Relaxed structures: ScB2

A uniaxial stress strained ScB2 along [1-100]. Positive strain is tensile. The atoms and the rest of the lattice relaxed, so that the only stress is the imposed one.

ScB2 (P6/mmm), relaxed in optB86b-vdW (VASP):
{"group": "P6/mmm", "cell": {"a": 3.139, "c": 3.508}, "sites": [["B", "2d", "1/3", "2/3", 0.5], ["Sc", "1a", 0, 0, 0]]}

ScB2 (P6/mmm), -0.5% uniaxial strain along [1-100], relaxed in PBEsol (GPAW):
{"group": "Cmmm", "cell": {"a": 3.127, "b": 5.386, "c": 3.482}, "sites": [["B", "4j", 0, 0.3333, 0.5], ["Sc", "2a", 0, 0, 0]]}

ScB2 (P6/mmm), -0.5% uniaxial strain along [1-100], relaxed in r2SCAN (VASP):
{"group": "Cmmm", "cell": {"a": 3.148, "b": 5.423, "c": 3.536}, "sites": [["B", "4j", 0, 0.3334, 0.5], ["Sc", "2a", 0, 0, 0]]}

ScB2 (P6/mmm), -0.5% uniaxial strain along [1-100], relaxed in PBE (SIESTA):
{"group": "Cmmm", "cell": {"a": 3.153, "b": 5.432, "c": 3.507}, "sites": [["B", "4j", 0, 0.3334, 0.5], ["Sc", "2a", 0, 0, 0]]}

ScB2 (P6/mmm), -1% uniaxial strain along [1-100], relaxed in PBEsol (GPAW):
{"group": "Cmmm", "cell": {"a": 3.128, "b": 5.359, "c": 3.485}, "sites": [["B", "4j", 0, 0.3333, 0.5], ["Sc", "2a", 0, 0, 0]]}

ScB2 (P6/mmm), -1% uniaxial strain along [1-100], relaxed in r2SCAN (VASP):
{"group": "Cmmm", "cell": {"a": 3.149, "b": 5.396, "c": 3.538}, "sites": [["B", "4j", 0, 0.3335, 0.5], ["Sc", "2a", 0, 0, 0]]}

ScB2 (P6/mmm), -1% uniaxial strain along [1-100], relaxed in PBE (SIESTA):
{"group": "Cmmm", "cell": {"a": 3.154, "b": 5.405, "c": 3.51}, "sites": [["B", "4j", 0, 0.3334, 0.5], ["Sc", "2a", 0, 0, 0]]}

ScB2 (P6/mmm), -1.5% uniaxial strain along [1-100], relaxed in PBEsol (GPAW):
{"group": "Cmmm", "cell": {"a": 3.129, "b": 5.332, "c": 3.489}, "sites": [["B", "4j", 0, 0.3333, 0.5], ["Sc", "2a", 0, 0, 0]]}

ScB2 (P6/mmm), -1.5% uniaxial strain along [1-100], relaxed in optB86b-vdW (VASP):
{"group": "Cmmm", "cell": {"a": 3.143, "b": 5.355, "c": 3.517}, "sites": [["B", "4j", 0, 0.3334, 0.5], ["Sc", "2a", 0, 0, 0]]}

ScB2 (P6/mmm), -1.5% uniaxial strain along [1-100], relaxed in r2SCAN (VASP):
{"group": "Cmmm", "cell": {"a": 3.15, "b": 5.368, "c": 3.541}, "sites": [["B", "4j", 0, 0.3335, 0.5], ["Sc", "2a", 0, 0, 0]]}

ScB2 (P6/mmm), -1.5% uniaxial strain along [1-100], relaxed in PBE (SIESTA):
{"group": "Cmmm", "cell": {"a": 3.156, "b": 5.377, "c": 3.513}, "sites": [["B", "4j", 0, 0.3333, 0.5], ["Sc", "2a", 0, 0, 0]]}

ScB2 (P6/mmm), -1.5% uniaxial strain along [1-100], other dimensions held, relaxed in PBEsol (GPAW):
{"group": "Cmmm", "cell": {"a": 3.125, "b": 5.332, "c": 3.479}, "sites": [["B", "4j", 0, 0.3333, 0.5], ["Sc", "2a", 0, 0, 0]]}

ScB2 (P6/mmm), -1.5% uniaxial strain along [1-100], other dimensions held, relaxed in r2SCAN (VASP):
{"group": "Cmmm", "cell": {"a": 3.147, "b": 5.368, "c": 3.533}, "sites": [["B", "4j", 0, 0.3335, 0.5], ["Sc", "2a", 0, 0, 0]]}

ScB2 (P6/mmm), -1.5% uniaxial strain along [1-100], other dimensions held, relaxed in PBE (SIESTA):
{"group": "Cmmm", "cell": {"a": 3.152, "b": 5.377, "c": 3.505}, "sites": [["B", "4j", 0, 0.3333, 0.5], ["Sc", "2a", 0, 0, 0]]}
